Monoclinic AgPO2 from first principles

This crystal was modelled from AuPS2 (Pm) by replacing S by O, then replacing Au by Ag.

The geometry is from HSE06+D3 (VASP, 520 eV cutoff) under symmetry constraints. Single-point runs followed with RPA@r2SCAN (VASP). Values from r2SCAN+D3(BJ) (VASP) follow a separate relaxation.

Computing times, on virtual CPUs of a shared Intel Xeon server
Method | k-points | One run
HSE06+D3 (VASP) | 3×6×4 | not given
r2SCAN+D3(BJ) (VASP) | 5×10×7 | not given
MS2 (GPAW) | 5×10×7 | 7.1 min on 2 CPUs
HLE17 (VASP) | 5×10×7 | not given
PBEsol0 (VASP) | 3×6×4 | not given
RPA@r2SCAN (VASP) | n/a | not given
One run is the wall time to compute the 4-atom cell from scratch, at fixed geometry with those k-points, plus any analysis of its bands, orbitals and charges, which differs between methods. Semilocal runs correct the energies, forces and stresses of HSE06+D3 (VASP) for a coarse k-mesh, and a single run's time leaves them out. The RPA's time for a cell covers about twenty starts of its program, on the primitive cell and several k-meshes, which count as one run.

The cell's proportions changed by 47% as it relaxed. The formation energy's elemental references include orthorhombic P. The RPA's numerical error is about 5 meV per atom in a crystal with a clear gap and 15 in one without, or at times three times that, so it doesn't resolve smaller differences. HSE06+D3 (VASP): In tests on layered crystals, this functional mostly had a layer's own lattice within 1%, but put the layers 2 to 3% too far apart. The HSE06+D3 k-mesh is coarse, which can put its gap about 0.05 eV off.

data_AgPO2
_symmetry_space_group_name_H-M 'Pm'
_symmetry_Int_Tables_number 6
_cell_length_a 4.941
_cell_length_b 2.725
_cell_length_c 5.14
_cell_angle_alpha 90
_cell_angle_beta 115.25
_cell_angle_gamma 90
loop_
_atom_site_label
_atom_site_fract_x
_atom_site_fract_y
_atom_site_fract_z
P1 0.5135 0 0.6382
O1 0.4486 0 0.3258
O2 0.3363 0.5 0.6815
Ag1 0.0063 0 0.9936

Property | HSE06+D3 | r2SCAN+D3(BJ) | RPA@r2SCAN
Band gap (eV) | 2.18 | 1.36 | n/a
Formation energy (eV/atom) | n/a | −1.208 | −1.131
Volume per atom (Å³) | 15.65 | 14.97 | n/a
Harmonic-mean electron mass (m_e) | n/a | 0.677 | n/a

In HSE06+D3 the gap is indirect; the valence edge is mainly Ag d and O p. The hybrid PBEsol0 in the program VASP disagrees on the band gap, giving 2.81 eV. Local-orbital LDA in the program SIESTA disagrees on the band gap, giving 0.74 eV.

At 0 K, the machine-learned potential MACE-MPA-0+D3(BJ) finds almost no stiffness against one strain.